Relaxed structures: TaNbAsP

Biaxial strain was applied to TaNbAsP in the (010) plane. Positive strain is tensile. Indices refer to the conventional cell of the ordered crystal (Imm2). The atoms and the rest of the lattice relaxed, so that the only stress is the imposed one.

TaNbAsP (Imm2), -1.2% biaxial strain in the (010) plane, relaxed in PBEsol (GPAW):
{"group": "Imm2", "cell": {"a": 3.306, "b": 3.444, "c": 11.302}, "sites": [["As", "2b", 0, 0.5, 0.9174], ["Nb", "2b", 0, 0.5, 0.5033], ["P", "2a", 0, 0, 0.1685], ["Ta", "2a", 0, 0, 0.7455]]}

TaNbAsP (Imm2), -2.4% biaxial strain in the (010) plane, relaxed in PBEsol (GPAW):
{"group": "Imm2", "cell": {"a": 3.266, "b": 3.484, "c": 11.165}, "sites": [["As", "2b", 0, 0.5, 0.9174], ["Nb", "2b", 0, 0.5, 0.5025], ["P", "2a", 0, 0, 0.1693], ["Ta", "2a", 0, 0, 0.7455]]}

TaNbAsP (Imm2), -3.6% biaxial strain in the (010) plane, relaxed in PBEsol (GPAW):
{"group": "Imm2", "cell": {"a": 3.226, "b": 3.527, "c": 11.028}, "sites": [["As", "2a", 0, 0, 0.9174], ["Nb", "2a", 0, 0, 0.5015], ["P", "2b", 0, 0.5, 0.1702], ["Ta", "2b", 0, 0.5, 0.7456]]}

TaNbAsP (Imm2), -3.6% biaxial strain in the (010) plane, other dimensions held, relaxed in PBEsol (GPAW):
{"group": "Imm2", "cell": {"a": 3.226, "b": 3.405, "c": 11.028}, "sites": [["As", "2b", 0, 0.5, 0.9175], ["Nb", "2b", 0, 0.5, 0.5026], ["P", "2a", 0, 0, 0.1692], ["Ta", "2a", 0, 0, 0.7454]]}
